Relaxed structures: ZrTe5

One point defect at a time was put into ZrTe5: Zr vacancy; Zr interstitial. The perfect cell has 36 atoms. Its lattice was held, and the atoms relaxed.

A neutral Zr vacancy in ZrTe5 (Cmcm), 36-atom cell, relaxed in r2SCAN+D3(BJ) (VASP):
{"group": "Amm2", "cell": {"a": 13.674, "b": 12.049, "c": 14.743}, "sites": [["Te", "2a", 0, 0, 0.9976], ["Te", "2b", 0.5, 0, 0.3302], ["Te", "4c", 0.1008, 0, 0.7338], ["Te", "4c", 0.1812, 0, 0.4541], ["Te", "4c", 0.3531, 0, 0.91], ["Te", "4c", 0.3999, 0, 0.6018], ["Te", "4d", 0, 0.1662, 0.4956], ["Te", "4e", 0.5, 0.1649, 0.8331], ["Te", "8f", 0.1008, 0.1678, 0.232], ["Te", "8f", 0.1867, 0.1671, 0.9541], ["Te", "8f", 0.3137, 0.1677, 0.3757], ["Te", "8f", 0.4026, 0.1723, 0.0954], ["Zr", "2a", 0, 0, 0.3441], ["Zr", "4d", 0, 0.166, 0.8473], ["Zr", "4e", 0.5, 0.1636, 0.4823]]}

A neutral Zr vacancy in ZrTe5 (Cmcm), 36-atom cell, relaxed in rev-vdW-DF2 (VASP):
{"group": "Amm2", "cell": {"a": 13.719, "b": 12.021, "c": 14.61}, "sites": [["Te", "2a", 0, 0, 0.0027], ["Te", "2b", 0.5, 0, 0.3248], ["Te", "4c", 0.1022, 0, 0.7366], ["Te", "4c", 0.1822, 0, 0.4571], ["Te", "4c", 0.352, 0, 0.906], ["Te", "4c", 0.3987, 0, 0.6], ["Te", "4d", 0, 0.1668, 0.5011], ["Te", "4e", 0.5, 0.1671, 0.827], ["Te", "8f", 0.102, 0.1674, 0.2346], ["Te", "8f", 0.1865, 0.1667, 0.9565], ["Te", "8f", 0.314, 0.1672, 0.3727], ["Te", "8f", 0.4016, 0.172, 0.0931], ["Zr", "2a", 0, 0, 0.3477], ["Zr", "4d", 0, 0.1662, 0.8499], ["Zr", "4e", 0.5, 0.1628, 0.4795]]}

A neutral Zr interstitial in ZrTe5 (Cmcm), 36-atom cell, relaxed in r2SCAN+D3(BJ) (VASP):
{"group": "Amm2", "cell": {"a": 13.674, "b": 12.049, "c": 14.743}, "sites": [["Te", "2a", 0, 0, 0.6566], ["Te", "2b", 0.5, 0, 0.0067], ["Te", "4c", 0.101, 0, 0.3923], ["Te", "4c", 0.1719, 0, 0.1176], ["Te", "4c", 0.3203, 0, 0.5365], ["Te", "4c", 0.3682, 0, 0.2634], ["Te", "4d", 0, 0.1692, 0.1574], ["Te", "4e", 0.5, 0.1938, 0.5048], ["Te", "8f", 0.1011, 0.1679, 0.8915], ["Te", "8f", 0.1819, 0.1704, 0.6156], ["Te", "8f", 0.3119, 0.1598, 0.0457], ["Te", "8f", 0.3993, 0.1651, 0.7628], ["Zr", "2a", 0, 0, 0.0022], ["Zr", "2b", 0.5, 0, 0.4087], ["Zr", "2b", 0.5, 0, 0.6457], ["Zr", "4d", 0, 0.1666, 0.5059], ["Zr", "4e", 0.5, 0.1538, 0.1631]]}

A neutral Zr interstitial in ZrTe5 (Cmcm), 36-atom cell, relaxed in rev-vdW-DF2 (VASP):
{"group": "Amm2", "cell": {"a": 13.719, "b": 12.021, "c": 14.61}, "sites": [["Te", "2a", 0, 0, 0.6626], ["Te", "2b", 0.5, 0, 0.9999], ["Te", "4c", 0.1026, 0, 0.3959], ["Te", "4c", 0.1712, 0, 0.1195], ["Te", "4c", 0.3187, 0, 0.5334], ["Te", "4c", 0.3669, 0, 0.2602], ["Te", "4d", 0, 0.1683, 0.1624], ["Te", "4e", 0.5, 0.1929, 0.5022], ["Te", "8f", 0.1026, 0.1688, 0.8941], ["Te", "8f", 0.1823, 0.1699, 0.6194], ["Te", "8f", 0.3117, 0.1589, 0.0424], ["Te", "8f", 0.398, 0.1658, 0.7602], ["Zr", "2a", 0, 0, 0.0033], ["Zr", "2b", 0.5, 0, 0.4042], ["Zr", "2b", 0.5, 0, 0.644], ["Zr", "4d", 0, 0.1664, 0.5094], ["Zr", "4e", 0.5, 0.1524, 0.1598]]}
